Relaxed structures: InGa5B2Sb8

A uniaxial stress strained InGa5B2Sb8 along [11-20]. Positive strain is tensile. Indices refer to the conventional cell of the ordered crystal (R3m). The atoms and the rest of the lattice relaxed, so that the only stress is the imposed one.

InGa5B2Sb8 (R3m), relaxed in r2SCAN+D3(BJ)-ATM+SOC:
{"group": "R3m", "cell": {"a": 4.204, "c": 83.189}, "sites": [["B", "3a", 0, 0, 0.6234], ["B", "3a", 0, 0, 0.7499], ["Ga", "3a", 0, 0, 0.1228], ["Ga", "3a", 0, 0, 0.2514], ["Ga", "3a", 0, 0, 0.378], ["Ga", "3a", 0, 0, 0.499], ["Ga", "3a", 0, 0, 0.8752], ["In", "3a", 0, 0, 0.9984], ["Sb", "3a", 0, 0, 0.0912], ["Sb", "3a", 0, 0, 0.2199], ["Sb", "3a", 0, 0, 0.3465], ["Sb", "3a", 0, 0, 0.4674], ["Sb", "3a", 0, 0, 0.596], ["Sb", "3a", 0, 0, 0.7225], ["Sb", "3a", 0, 0, 0.8436], ["Sb", "3a", 0, 0, 0.9647]]}

InGa5B2Sb8 (R3m), relaxed in HISS:
{"group": "R3m", "cell": {"a": 4.187, "c": 83.121}, "sites": [["B", "3a", 0, 0, 0.6232], ["B", "3a", 0, 0, 0.7494], ["Ga", "3a", 0, 0, 0.123], ["Ga", "3a", 0, 0, 0.2514], ["Ga", "3a", 0, 0, 0.3777], ["Ga", "3a", 0, 0, 0.4992], ["Ga", "3a", 0, 0, 0.8753], ["In", "3a", 0, 0, 0.9988], ["Sb", "3a", 0, 0, 0.0913], ["Sb", "3a", 0, 0, 0.2199], ["Sb", "3a", 0, 0, 0.3463], ["Sb", "3a", 0, 0, 0.4676], ["Sb", "3a", 0, 0, 0.596], ["Sb", "3a", 0, 0, 0.7221], ["Sb", "3a", 0, 0, 0.8437], ["Sb", "3a", 0, 0, 0.9651]]}

InGa5B2Sb8 (R3m), -1% uniaxial strain along [11-20], relaxed in r2SCAN:
{"group": "Cm", "cell": {"a": 7.335, "b": 4.181, "c": 27.994, "beta": 95.18}, "sites": [["B", "2a", 0.2507, 0, 0.7502], ["B", "2a", 0.3775, 0, 0.1301], ["Ga", "2a", 0.0003, 0.5, 0.5028], ["Ga", "2a", 0.1213, 0.5, 0.866], ["Ga", "2a", 0.1244, 0, 0.3743], ["Ga", "2a", 0.2481, 0.5, 0.2459], ["Ga", "2a", 0.3763, 0.5, 0.6314], ["In", "2a", 0.0008, 0, 0.0052], ["Sb", "2a", 0.0328, 0.5, 0.5975], ["Sb", "2a", 0.0354, 0, 0.1062], ["Sb", "2a", 0.1539, 0.5, 0.9602], ["Sb", "2a", 0.1568, 0, 0.469], ["Sb", "2a", 0.2778, 0, 0.8323], ["Sb", "2a", 0.2809, 0.5, 0.3405], ["Sb", "2a", 0.4046, 0, 0.2121], ["Sb", "2a", 0.4085, 0.5, 0.7263]]}

InGa5B2Sb8 (R3m), -1% uniaxial strain along [11-20], relaxed in PBEsol:
{"group": "Cm", "cell": {"a": 7.293, "b": 4.156, "c": 27.893, "beta": 95.18}, "sites": [["B", "2a", 0.2505, 0, 0.7501], ["B", "2a", 0.3772, 0, 0.1296], ["Ga", "2a", 0.0004, 0.5, 0.5031], ["Ga", "2a", 0.1211, 0.5, 0.8661], ["Ga", "2a", 0.1244, 0, 0.3743], ["Ga", "2a", 0.2478, 0.5, 0.2457], ["Ga", "2a", 0.3766, 0.5, 0.6319], ["In", "2a", 0.001, 0, 0.0055], ["Sb", "2a", 0.033, 0.5, 0.5977], ["Sb", "2a", 0.0356, 0, 0.1064], ["Sb", "2a", 0.154, 0.5, 0.9602], ["Sb", "2a", 0.1569, 0, 0.469], ["Sb", "2a", 0.2776, 0, 0.832], ["Sb", "2a", 0.2808, 0.5, 0.3402], ["Sb", "2a", 0.4042, 0, 0.2115], ["Sb", "2a", 0.4089, 0.5, 0.7268]]}

InGa5B2Sb8 (R3m), -1% uniaxial strain along [11-20], relaxed in HSE06:
{"group": "Cm", "cell": {"a": 7.326, "b": 4.173, "c": 28.028, "beta": 95.14}, "sites": [["B", "2a", 0.2504, 0, 0.7511], ["B", "2a", 0.3774, 0, 0.1298], ["Ga", "2a", 0.1239, 0, 0.3741], ["Ga", "2a", 0.124, 0.5, 0.8666], ["Ga", "2a", 0.2476, 0.5, 0.2455], ["Ga", "2a", 0.3756, 0.5, 0.6316], ["Ga", "2a", 0.4996, 0, 0.5028], ["In", "2a", 0.0007, 0, 0.0051], ["Sb", "2a", 0.0322, 0.5, 0.5975], ["Sb", "2a", 0.0353, 0, 0.1058], ["Sb", "2a", 0.1547, 0.5, 0.9607], ["Sb", "2a", 0.1563, 0, 0.4688], ["Sb", "2a", 0.2804, 0, 0.8326], ["Sb", "2a", 0.2805, 0.5, 0.34], ["Sb", "2a", 0.4042, 0, 0.2114], ["Sb", "2a", 0.4072, 0.5, 0.7266]]}

InGa5B2Sb8 (R3m), -1% uniaxial strain along [11-20], relaxed in HISS:
{"group": "Cm", "cell": {"a": 7.28, "b": 4.145, "c": 27.854, "beta": 95.15}, "sites": [["B", "2a", 0.2502, 0, 0.7516], ["B", "2a", 0.3781, 0, 0.1302], ["Ga", "2a", 0.1204, 0.5, 0.8669], ["Ga", "2a", 0.1244, 0, 0.374], ["Ga", "2a", 0.2484, 0.5, 0.2456], ["Ga", "2a", 0.3757, 0.5, 0.6311], ["Ga", "2a", 0.4999, 0, 0.5025], ["In", "2a", 0.0003, 0, 0.0045], ["Sb", "2a", 0.0324, 0.5, 0.5973], ["Sb", "2a", 0.0359, 0, 0.1053], ["Sb", "2a", 0.1558, 0.5, 0.9609], ["Sb", "2a", 0.1566, 0, 0.4687], ["Sb", "2a", 0.2775, 0, 0.8333], ["Sb", "2a", 0.2812, 0.5, 0.3402], ["Sb", "2a", 0.4052, 0, 0.2119], ["Sb", "2a", 0.4081, 0.5, 0.726]]}

InGa5B2Sb8 (R3m), -2% uniaxial strain along [11-20], relaxed in r2SCAN:
{"group": "Cm", "cell": {"a": 7.357, "b": 4.139, "c": 28.041, "beta": 95.34}, "sites": [["B", "2a", 0.1216, 0.5, 0.8699], ["B", "2a", 0.2487, 0.5, 0.2498], ["Ga", "2a", 0.0004, 0.5, 0.497], ["Ga", "2a", 0.1246, 0, 0.3685], ["Ga", "2a", 0.2525, 0, 0.754], ["Ga", "2a", 0.376, 0.5, 0.6256], ["Ga", "2a", 0.3795, 0, 0.1339], ["In", "2a", 0.0002, 0, 0.9946], ["Sb", "2a", 0.0917, 0, 0.2737], ["Sb", "2a", 0.0949, 0.5, 0.788], ["Sb", "2a", 0.2184, 0, 0.6596], ["Sb", "2a", 0.2218, 0.5, 0.1678], ["Sb", "2a", 0.3428, 0.5, 0.5311], ["Sb", "2a", 0.3456, 0, 0.0399], ["Sb", "2a", 0.4645, 0.5, 0.8939], ["Sb", "2a", 0.467, 0, 0.4025]]}

InGa5B2Sb8 (R3m), -2% uniaxial strain along [11-20], relaxed in PBEsol:
{"group": "Cm", "cell": {"a": 7.315, "b": 4.114, "c": 27.95, "beta": 95.34}, "sites": [["B", "2a", 0.2509, 0, 0.7501], ["B", "2a", 0.3777, 0, 0.1296], ["Ga", "2a", 0.1201, 0.5, 0.8662], ["Ga", "2a", 0.124, 0, 0.3744], ["Ga", "2a", 0.247, 0.5, 0.2457], ["Ga", "2a", 0.3759, 0.5, 0.6321], ["Ga", "2a", 0.4998, 0, 0.5032], ["In", "2a", 0.0003, 0, 0.0057], ["Sb", "2a", 0.0336, 0.5, 0.5977], ["Sb", "2a", 0.0358, 0, 0.1064], ["Sb", "2a", 0.1547, 0.5, 0.9601], ["Sb", "2a", 0.1575, 0, 0.4688], ["Sb", "2a", 0.2777, 0, 0.8319], ["Sb", "2a", 0.2817, 0.5, 0.34], ["Sb", "2a", 0.4046, 0, 0.2113], ["Sb", "2a", 0.4087, 0.5, 0.7268]]}

InGa5B2Sb8 (R3m), -2% uniaxial strain along [11-20], relaxed in HSE06:
{"group": "Cm", "cell": {"a": 7.345, "b": 4.131, "c": 28.082, "beta": 95.29}, "sites": [["B", "2a", 0.2512, 0, 0.7514], ["B", "2a", 0.3785, 0, 0.1299], ["Ga", "2a", 0.1235, 0, 0.374], ["Ga", "2a", 0.1236, 0.5, 0.8669], ["Ga", "2a", 0.2474, 0.5, 0.2455], ["Ga", "2a", 0.3742, 0.5, 0.6315], ["Ga", "2a", 0.4988, 0, 0.5027], ["In", "2a", 0.4995, 0.5, 0.0053], ["Sb", "2a", 0.0318, 0.5, 0.5973], ["Sb", "2a", 0.0358, 0, 0.1058], ["Sb", "2a", 0.1556, 0.5, 0.9607], ["Sb", "2a", 0.1563, 0, 0.4686], ["Sb", "2a", 0.281, 0.5, 0.3399], ["Sb", "2a", 0.2811, 0, 0.8327], ["Sb", "2a", 0.405, 0, 0.2113], ["Sb", "2a", 0.4069, 0.5, 0.7264]]}

InGa5B2Sb8 (R3m), -2% uniaxial strain along [11-20], relaxed in HISS:
{"group": "Cm", "cell": {"a": 7.301, "b": 4.103, "c": 27.899, "beta": 95.3}, "sites": [["B", "2a", 0.2506, 0, 0.7514], ["B", "2a", 0.3791, 0, 0.1301], ["Ga", "2a", 0.1183, 0.5, 0.8669], ["Ga", "2a", 0.1242, 0, 0.3741], ["Ga", "2a", 0.2486, 0.5, 0.2458], ["Ga", "2a", 0.3746, 0.5, 0.6312], ["Ga", "2a", 0.4994, 0, 0.5026], ["In", "2a", 0.4997, 0.5, 0.0049], ["Sb", "2a", 0.0322, 0.5, 0.5972], ["Sb", "2a", 0.0362, 0, 0.1055], ["Sb", "2a", 0.157, 0, 0.4687], ["Sb", "2a", 0.1573, 0.5, 0.9607], ["Sb", "2a", 0.2767, 0, 0.833], ["Sb", "2a", 0.2818, 0.5, 0.3401], ["Sb", "2a", 0.4063, 0, 0.2118], ["Sb", "2a", 0.4081, 0.5, 0.726]]}

InGa5B2Sb8 (R3m), -3% uniaxial strain along [11-20], relaxed in r2SCAN:
{"group": "Cm", "cell": {"a": 7.381, "b": 4.096, "c": 28.089, "beta": 95.5}, "sites": [["B", "2a", 0.2518, 0, 0.7503], ["B", "2a", 0.3792, 0, 0.13], ["Ga", "2a", 0.1197, 0.5, 0.8662], ["Ga", "2a", 0.1235, 0, 0.3745], ["Ga", "2a", 0.2468, 0.5, 0.246], ["Ga", "2a", 0.3745, 0.5, 0.6318], ["Ga", "2a", 0.4988, 0, 0.5031], ["In", "2a", 0.4991, 0.5, 0.0054], ["Sb", "2a", 0.0333, 0.5, 0.5974], ["Sb", "2a", 0.0356, 0, 0.1061], ["Sb", "2a", 0.1552, 0.5, 0.96], ["Sb", "2a", 0.1577, 0, 0.4688], ["Sb", "2a", 0.2785, 0, 0.8321], ["Sb", "2a", 0.2823, 0.5, 0.3402], ["Sb", "2a", 0.4057, 0, 0.2118], ["Sb", "2a", 0.4081, 0.5, 0.7263]]}

InGa5B2Sb8 (R3m), -3% uniaxial strain along [11-20], relaxed in PBEsol:
{"group": "Cm", "cell": {"a": 7.339, "b": 4.072, "c": 28.021, "beta": 95.47}, "sites": [["B", "2a", 0.2514, 0, 0.7502], ["B", "2a", 0.3779, 0, 0.1294], ["Ga", "2a", 0.1189, 0.5, 0.8663], ["Ga", "2a", 0.1232, 0, 0.3745], ["Ga", "2a", 0.2456, 0.5, 0.2457], ["Ga", "2a", 0.3756, 0.5, 0.6324], ["Ga", "2a", 0.4991, 0, 0.5035], ["In", "2a", 0.4996, 0.5, 0.006], ["Sb", "2a", 0.0348, 0.5, 0.5976], ["Sb", "2a", 0.036, 0, 0.1064], ["Sb", "2a", 0.1555, 0.5, 0.96], ["Sb", "2a", 0.1585, 0, 0.4687], ["Sb", "2a", 0.2779, 0, 0.8318], ["Sb", "2a", 0.2825, 0.5, 0.3397], ["Sb", "2a", 0.4047, 0, 0.211], ["Sb", "2a", 0.4089, 0.5, 0.7269]]}

InGa5B2Sb8 (R3m), -3% uniaxial strain along [11-20], relaxed in r2SCAN+D3(BJ)-ATM+SOC:
{"group": "Cm", "cell": {"a": 7.352, "b": 4.078, "c": 27.984, "beta": 95.5}, "sites": [["B", "2a", 0.2515, 0, 0.7503], ["B", "2a", 0.379, 0, 0.1297], ["Ga", "2a", 0.1186, 0.5, 0.8663], ["Ga", "2a", 0.1234, 0, 0.3746], ["Ga", "2a", 0.2466, 0.5, 0.2459], ["Ga", "2a", 0.3747, 0.5, 0.6321], ["Ga", "2a", 0.4988, 0, 0.5034], ["In", "2a", 0.4994, 0.5, 0.0052], ["Sb", "2a", 0.0337, 0.5, 0.5975], ["Sb", "2a", 0.0358, 0, 0.1058], ["Sb", "2a", 0.1561, 0.5, 0.96], ["Sb", "2a", 0.158, 0, 0.4688], ["Sb", "2a", 0.2778, 0, 0.8322], ["Sb", "2a", 0.2825, 0.5, 0.34], ["Sb", "2a", 0.4057, 0, 0.2116], ["Sb", "2a", 0.4084, 0.5, 0.7266]]}

InGa5B2Sb8 (R3m), -3% uniaxial strain along [11-20], relaxed in HSE06:
{"group": "Cm", "cell": {"a": 7.364, "b": 4.089, "c": 28.131, "beta": 95.44}, "sites": [["B", "2a", 0.2513, 0, 0.7514], ["B", "2a", 0.3798, 0, 0.13], ["Ga", "2a", 0.1213, 0.5, 0.867], ["Ga", "2a", 0.1233, 0, 0.3741], ["Ga", "2a", 0.2476, 0.5, 0.2457], ["Ga", "2a", 0.3731, 0.5, 0.6314], ["Ga", "2a", 0.4981, 0, 0.5027], ["In", "2a", 0.499, 0.5, 0.0055], ["Sb", "2a", 0.0317, 0.5, 0.5972], ["Sb", "2a", 0.0363, 0, 0.1059], ["Sb", "2a", 0.1566, 0, 0.4685], ["Sb", "2a", 0.1572, 0.5, 0.9606], ["Sb", "2a", 0.2801, 0, 0.8326], ["Sb", "2a", 0.2818, 0.5, 0.3399], ["Sb", "2a", 0.4062, 0, 0.2114], ["Sb", "2a", 0.4067, 0.5, 0.7262]]}

InGa5B2Sb8 (R3m), -3% uniaxial strain along [11-20], relaxed in HISS:
{"group": "Cm", "cell": {"a": 7.317, "b": 4.062, "c": 27.949, "beta": 95.46}, "sites": [["B", "2a", 0.2511, 0, 0.7513], ["B", "2a", 0.38, 0, 0.1302], ["Ga", "2a", 0.1184, 0.5, 0.8669], ["Ga", "2a", 0.1238, 0, 0.3742], ["Ga", "2a", 0.2485, 0.5, 0.2459], ["Ga", "2a", 0.3735, 0.5, 0.6313], ["Ga", "2a", 0.4986, 0, 0.5027], ["In", "2a", 0.4987, 0.5, 0.0053], ["Sb", "2a", 0.032, 0.5, 0.5971], ["Sb", "2a", 0.0362, 0, 0.1056], ["Sb", "2a", 0.1571, 0, 0.4686], ["Sb", "2a", 0.1572, 0.5, 0.9605], ["Sb", "2a", 0.2777, 0, 0.8327], ["Sb", "2a", 0.2823, 0.5, 0.3401], ["Sb", "2a", 0.407, 0, 0.2117], ["Sb", "2a", 0.4077, 0.5, 0.7259]]}

InGa5B2Sb8 (R3m), -3% uniaxial strain along [11-20], other dimensions held, relaxed in r2SCAN:
{"group": "Cm", "cell": {"a": 7.315, "b": 4.096, "c": 27.942, "beta": 95.01}, "sites": [["B", "2a", 0.1204, 0.5, 0.87], ["B", "2a", 0.249, 0.5, 0.25], ["Ga", "2a", 0.0008, 0.5, 0.4969], ["Ga", "2a", 0.1249, 0, 0.3683], ["Ga", "2a", 0.2534, 0, 0.7538], ["Ga", "2a", 0.3763, 0.5, 0.6254], ["Ga", "2a", 0.3816, 0, 0.1338], ["In", "2a", 0.0003, 0, 0.9943], ["Sb", "2a", 0.0917, 0, 0.2738], ["Sb", "2a", 0.0948, 0.5, 0.7881], ["Sb", "2a", 0.2177, 0, 0.6598], ["Sb", "2a", 0.223, 0.5, 0.168], ["Sb", "2a", 0.3422, 0.5, 0.5312], ["Sb", "2a", 0.3447, 0, 0.0401], ["Sb", "2a", 0.463, 0.5, 0.8938], ["Sb", "2a", 0.4663, 0, 0.4026]]}

InGa5B2Sb8 (R3m), -3% uniaxial strain along [11-20], other dimensions held, relaxed in PBEsol:
{"group": "Cm", "cell": {"a": 7.272, "b": 4.072, "c": 27.84, "beta": 94.99}, "sites": [["B", "2a", 0.2505, 0, 0.7499], ["B", "2a", 0.3785, 0, 0.1293], ["Ga", "2a", 0.1174, 0.5, 0.8663], ["Ga", "2a", 0.1235, 0, 0.3745], ["Ga", "2a", 0.2456, 0.5, 0.2458], ["Ga", "2a", 0.3759, 0.5, 0.6324], ["Ga", "2a", 0.4993, 0, 0.5035], ["In", "2a", 0.0007, 0, 0.0061], ["Sb", "2a", 0.0348, 0.5, 0.5976], ["Sb", "2a", 0.0374, 0, 0.1064], ["Sb", "2a", 0.1563, 0.5, 0.9599], ["Sb", "2a", 0.1583, 0, 0.4687], ["Sb", "2a", 0.2761, 0, 0.8318], ["Sb", "2a", 0.2824, 0.5, 0.3398], ["Sb", "2a", 0.4044, 0, 0.2111], ["Sb", "2a", 0.4089, 0.5, 0.7269]]}

InGa5B2Sb8 (R3m), -3% uniaxial strain along [11-20], other dimensions held, relaxed in HSE06:
{"group": "Cm", "cell": {"a": 7.302, "b": 4.089, "c": 27.979, "beta": 94.99}, "sites": [["B", "2a", 0.2502, 0, 0.7513], ["B", "2a", 0.3802, 0, 0.1299], ["Ga", "2a", 0.1193, 0.5, 0.867], ["Ga", "2a", 0.1235, 0, 0.3742], ["Ga", "2a", 0.2473, 0.5, 0.2457], ["Ga", "2a", 0.3739, 0.5, 0.6315], ["Ga", "2a", 0.4982, 0, 0.5028], ["In", "2a", 0.0001, 0, 0.0056], ["Sb", "2a", 0.0323, 0.5, 0.5972], ["Sb", "2a", 0.0377, 0, 0.1058], ["Sb", "2a", 0.1565, 0, 0.4685], ["Sb", "2a", 0.1583, 0.5, 0.9606], ["Sb", "2a", 0.278, 0, 0.8326], ["Sb", "2a", 0.2819, 0.5, 0.3398], ["Sb", "2a", 0.4058, 0, 0.2113], ["Sb", "2a", 0.4069, 0.5, 0.7262]]}

InGa5B2Sb8 (R3m), -3% uniaxial strain along [11-20], other dimensions held, relaxed in HISS:
{"group": "Cm", "cell": {"a": 7.252, "b": 4.062, "c": 27.814, "beta": 94.99}, "sites": [["B", "2a", 0.2502, 0, 0.7512], ["B", "2a", 0.3802, 0, 0.1301], ["Ga", "2a", 0.116, 0.5, 0.867], ["Ga", "2a", 0.124, 0, 0.3743], ["Ga", "2a", 0.2484, 0.5, 0.246], ["Ga", "2a", 0.3744, 0.5, 0.6314], ["Ga", "2a", 0.4988, 0, 0.5028], ["In", "2a", 0, 0, 0.0053], ["Sb", "2a", 0.0328, 0.5, 0.5971], ["Sb", "2a", 0.0374, 0, 0.1056], ["Sb", "2a", 0.1572, 0, 0.4686], ["Sb", "2a", 0.1584, 0.5, 0.9604], ["Sb", "2a", 0.2751, 0, 0.8327], ["Sb", "2a", 0.2824, 0.5, 0.34], ["Sb", "2a", 0.4067, 0, 0.2116], ["Sb", "2a", 0.4079, 0.5, 0.726]]}
